Relaxed structures: GaAl6P4As3

In GaAl6P4As3, every P atom was replaced by N or Sb. Each began in the structure of GaAl6P4As3, and the atoms and the lattice relaxed within its symmetry.

GaAl6P4As3 (R3m), relaxed in LDA:
{"group": "R3m", "cell": {"a": 3.897, "c": 66.831}, "sites": [["Al", "3a", 0, 0, 0.1445], ["Al", "3a", 0, 0, 0.2837], ["Al", "3a", 0, 0, 0.4286], ["Al", "3a", 0, 0, 0.7154], ["Al", "3a", 0, 0, 0.8576], ["Al", "3a", 0, 0, 0.9996], ["As", "3a", 0, 0, 0.0359], ["As", "3a", 0, 0, 0.3201], ["As", "3a", 0, 0, 0.465], ["Ga", "3a", 0, 0, 0.5707], ["P", "3a", 0, 0, 0.1797], ["P", "3a", 0, 0, 0.6058], ["P", "3a", 0, 0, 0.7506], ["P", "3a", 0, 0, 0.8928]]}

GaAl6N4As3 (R3m), relaxed in LDA:
{"group": "R3m", "cell": {"a": 3.378, "c": 61.874}, "sites": [["Al", "3a", 0, 0, 0.0014], ["Al", "3a", 0, 0, 0.1399], ["Al", "3a", 0, 0, 0.2758], ["Al", "3a", 0, 0, 0.5711], ["Al", "3a", 0, 0, 0.7275], ["Al", "3a", 0, 0, 0.8453], ["As", "3a", 0, 0, 0.532], ["As", "3a", 0, 0, 0.6882], ["As", "3a", 0, 0, 0.9629], ["Ga", "3a", 0, 0, 0.4338], ["N", "3a", 0, 0, 0.1096], ["N", "3a", 0, 0, 0.2454], ["N", "3a", 0, 0, 0.4021], ["N", "3a", 0, 0, 0.815]]}

GaAl6Sb4As3 (R3m), relaxed in LDA:
{"group": "R3m", "cell": {"a": 4.169, "c": 71.531}, "sites": [["Al", "3a", 0, 0, 0.1433], ["Al", "3a", 0, 0, 0.2883], ["Al", "3a", 0, 0, 0.5713], ["Al", "3a", 0, 0, 0.7103], ["Al", "3a", 0, 0, 0.8603], ["Al", "3a", 0, 0, 0.9993], ["As", "3a", 0, 0, 0.5371], ["As", "3a", 0, 0, 0.6761], ["As", "3a", 0, 0, 0.9651], ["Ga", "3a", 0, 0, 0.4268], ["Sb", "3a", 0, 0, 0.1065], ["Sb", "3a", 0, 0, 0.2515], ["Sb", "3a", 0, 0, 0.3904], ["Sb", "3a", 0, 0, 0.8235]]}
